Relaxed structures: TiAg

In TiAg, every Ti atom was replaced by V or Nb. Each began in the structure of TiAg, and the atoms and the lattice relaxed within its symmetry.

TiAg (P4/nmm), relaxed in TM (VASP):
{"group": "P4/nmm", "origin": 2, "cell": {"a": 2.89, "c": 8.075}, "sites": [["Ag", "2c", 0.25, 0.25, 0.3744], ["Ti", "2c", 0.25, 0.25, 0.8823]]}

TiAg (P4/nmm), relaxed in HISS (our DFT code):
{"group": "P4/nmm", "origin": 2, "cell": {"a": 2.885, "c": 8.28}, "sites": [["Ag", "2c", 0.25, 0.25, 0.3712], ["Ti", "2c", 0.25, 0.25, 0.8891]]}

VAg (P4/nmm), unstable to distortion according to a learned potential, relaxed in PBEsol (our DFT code):
{"group": "P4/nmm", "origin": 2, "cell": {"a": 2.631, "c": 8.588}, "sites": [["Ag", "2c", 0.25, 0.25, 0.366], ["V", "2c", 0.25, 0.25, 0.8853]]}

VAg (P4/nmm), unstable to distortion according to a learned potential, relaxed in LDA (VASP):
{"group": "P4/nmm", "origin": 2, "cell": {"a": 2.602, "c": 8.509}, "sites": [["Ag", "2c", 0.25, 0.25, 0.3663], ["V", "2c", 0.25, 0.25, 0.8848]]}

VAg (P4/nmm), unstable to distortion according to a learned potential, relaxed in TM (VASP):
{"group": "P4/nmm", "origin": 2, "cell": {"a": 2.644, "c": 8.652}, "sites": [["Ag", "2c", 0.25, 0.25, 0.3674], ["V", "2c", 0.25, 0.25, 0.8847]]}

VAg (P4/nmm), unstable to distortion according to a learned potential, relaxed in HSE06 (our DFT code):
{"group": "P4/nmm", "origin": 2, "cell": {"a": 2.634, "c": 8.832}, "sites": [["Ag", "2c", 0.25, 0.25, 0.3654], ["V", "2c", 0.25, 0.25, 0.888]]}

VAg (P4/nmm), unstable to distortion according to a learned potential, relaxed in HISS (our DFT code):
{"group": "P4/nmm", "origin": 2, "cell": {"a": 2.618, "c": 8.93}, "sites": [["Ag", "2c", 0.25, 0.25, 0.3655], ["V", "2c", 0.25, 0.25, 0.8886]]}

NbAg (P4/nmm), unstable to distortion according to a learned potential, relaxed in r2SCAN (our DFT code):
{"group": "P4/nmm", "origin": 2, "cell": {"a": 2.788, "c": 9.049}, "sites": [["Ag", "2c", 0.25, 0.25, 0.3779], ["Nb", "2c", 0.25, 0.25, 0.8732]]}

NbAg (P4/nmm), unstable to distortion according to a learned potential, relaxed in PBEsol (our DFT code):
{"group": "P4/nmm", "origin": 2, "cell": {"a": 2.768, "c": 8.898}, "sites": [["Ag", "2c", 0.25, 0.25, 0.3781], ["Nb", "2c", 0.25, 0.25, 0.8718]]}

NbAg (P4/nmm), unstable to distortion according to a learned potential, relaxed in LDA (VASP):
{"group": "P4/nmm", "origin": 2, "cell": {"a": 2.743, "c": 8.817}, "sites": [["Ag", "2c", 0.25, 0.25, 0.3788], ["Nb", "2c", 0.25, 0.25, 0.8708]]}

NbAg (P4/nmm), unstable to distortion according to a learned potential, relaxed in TM (VASP):
{"group": "P4/nmm", "origin": 2, "cell": {"a": 2.786, "c": 8.897}, "sites": [["Ag", "2c", 0.25, 0.25, 0.3791], ["Nb", "2c", 0.25, 0.25, 0.8717]]}

NbAg (P4/nmm), unstable to distortion according to a learned potential, relaxed in HSE06 (our DFT code):
{"group": "P4/nmm", "origin": 2, "cell": {"a": 2.794, "c": 9.053}, "sites": [["Ag", "2c", 0.25, 0.25, 0.3764], ["Nb", "2c", 0.25, 0.25, 0.875]]}

NbAg (P4/nmm), unstable to distortion according to a learned potential, relaxed in HISS (our DFT code):
{"group": "P4/nmm", "origin": 2, "cell": {"a": 2.797, "c": 9.049}, "sites": [["Ag", "2c", 0.25, 0.25, 0.3768], ["Nb", "2c", 0.25, 0.25, 0.8755]]}

VAg (P4/nmm), held on the lattice of TiAg, spin-polarized, relaxed in r2SCAN (our DFT code):
{"group": "P4/nmm", "origin": 2, "cell": {"a": 2.9, "c": 8.15}, "sites": [["Ag", "2c", 0.25, 0.25, 0.3608], ["V", "2c", 0.25, 0.25, 0.9062]]}

VAg (P4/nmm), held on the lattice of TiAg, spin-polarized, relaxed in PBEsol (our DFT code):
{"group": "P4/nmm", "origin": 2, "cell": {"a": 2.876, "c": 8.033}, "sites": [["Ag", "2c", 0.25, 0.25, 0.3629], ["V", "2c", 0.25, 0.25, 0.8994]]}

VAg (P4/nmm), held on the lattice of TiAg, spin-polarized, relaxed in HSE06 (our DFT code):
{"group": "P4/nmm", "origin": 2, "cell": {"a": 2.892, "c": 8.271}, "sites": [["Ag", "2c", 0.25, 0.25, 0.3588], ["V", "2c", 0.25, 0.25, 0.9103]]}

VAg (P4/nmm), held on the lattice of TiAg, spin-polarized, relaxed in HISS (our DFT code) (doubtful):
{"group": "P4/nmm", "origin": 2, "cell": {"a": 2.885, "c": 8.28}, "sites": [["Ag", "2c", 0.25, 0.25, 0.3659], ["V", "2c", 0.25, 0.25, 0.8998]]}
